Relaxed structures: GaAl3Sb4

In GaAl3Sb4, every Ga atom was replaced by B or In. Each began in the structure of GaAl3Sb4, and the atoms and the lattice relaxed within its symmetry.

BAl3Sb4 (P-4m2), relaxed in LDA (VASP):
{"group": "P-4m2", "cell": {"a": 4.144, "c": 12.02}, "sites": [["Al", "1d", 0, 0, 0.5], ["Al", "2f", 0.5, 0.5, 0.2346], ["B", "1a", 0, 0, 0], ["Sb", "2g", 0, 0.5, 0.1005], ["Sb", "2g", 0, 0.5, 0.6329]]}

InAl3Sb4 (P-4m2), relaxed in LDA (VASP):
{"group": "P-4m2", "cell": {"a": 4.396, "c": 12.393}, "sites": [["Al", "1d", 0, 0, 0.5], ["Al", "2f", 0.5, 0.5, 0.2564], ["In", "1a", 0, 0, 0], ["Sb", "2g", 0, 0.5, 0.1361], ["Sb", "2g", 0, 0.5, 0.6218]]}

InAl3Sb4 (P-4m2), held on the lattice of GaAl3Sb4, relaxed in LDA (VASP):
{"group": "P-4m2", "cell": {"a": 4.328, "c": 12.197}, "sites": [["Al", "1d", 0, 0, 0.5], ["Al", "2f", 0.5, 0.5, 0.2565], ["In", "1a", 0, 0, 0], ["Sb", "2g", 0, 0.5, 0.1364], ["Sb", "2g", 0, 0.5, 0.6217]]}
